Computed properties of Pt3Se4S4 (R3)

Pt3Se4S4 was modelled from Ni3O8 (R-3) by replacing Ni by Pt, then replacing O by Se, then replacing 50% of the Se by S in an ordered pattern.

How was it computed?
We optimised the atoms and lattice with plane-wave r2SCAN in our DFT code, keeping the symmetry. For comparison we relaxed it with the hybrid HSE06 (our DFT code) and PBEsol (our DFT code).

Computing times, on virtual CPUs of a shared AMD EPYC server
Method | k-points | One run
r2SCAN (our DFT code) | 6×6×6 | 2.3 min on 1 CPU
r2SCAN (VASP) | 6×6×6 | not given
PBEsol (our DFT code) | 6×6×6 | 85 s on 1 CPU
M11-L (VASP) | 6×6×6 | not given
LAK (VASP) | 6×6×6 | not given
HSE06 (our DFT code) | 6×6×6 | 4.7 min on 8 CPUs
sX-LDA (VASP) | 6×6×6 | not given
One run is the wall time to compute the 11-atom cell from scratch, at fixed geometry with those k-points, plus any analysis of its bands, orbitals and charges, which differs between methods. sX-LDA (VASP) takes its exact exchange from every second k-point along each axis.

A machine-learned potential finds that this structure, once disturbed, distorts and gains at least 43 meV per atom. The formation energy's elemental references include the S8 molecule. HSE06 tends to make a metal's bands too wide and its moments too large, so a GGA is often nearer to measurement. The density of states is a broadened average over interpolated bands, and can be 20% or more from the value at the Fermi level itself.

Where are the atoms?
The crystal is trigonal (R3). Its primitive cell in fractional coordinates:
a, b, c = 6.034, 6.034, 6.034 Å; α, β, γ = 92.48°, 92.48°, 92.48°
S 0.1029 0.1029 0.1029
S 0.9076 0.6049 0.3837
S 0.3837 0.9076 0.6049
S 0.6049 0.3837 0.9076
Se 0.8838 0.8838 0.8838
Se 0.1116 0.3992 0.611
Se 0.611 0.1116 0.3992
Se 0.3992 0.611 0.1116
Pt 0.0066 0.9969 0.4918
Pt 0.4918 0.0066 0.9969
Pt 0.9969 0.4918 0.0066

What is known of its stability?
At 0 K, r2SCAN finds no imaginary vibration at the zone centre, though PBEsol finds it unstable against strain.

What does the calculation predict?
Formation energy (eV/atom): r2SCAN gives −0.189, HSE06 gives −0.149, PBEsol gives −0.200
Volume per atom (Å³): r2SCAN gives 19.91, HSE06 gives 19.68, PBEsol gives 18.98
Density of states within 0.4 eV of E_F (states/eV per atom): r2SCAN gives 0.49, HSE06 gives 0.36, PBEsol gives 0.61

It has no band gap in r2SCAN, and the states at the Fermi level are mainly Pt d and Se p. It has none in HSE06 or sX-LDA either.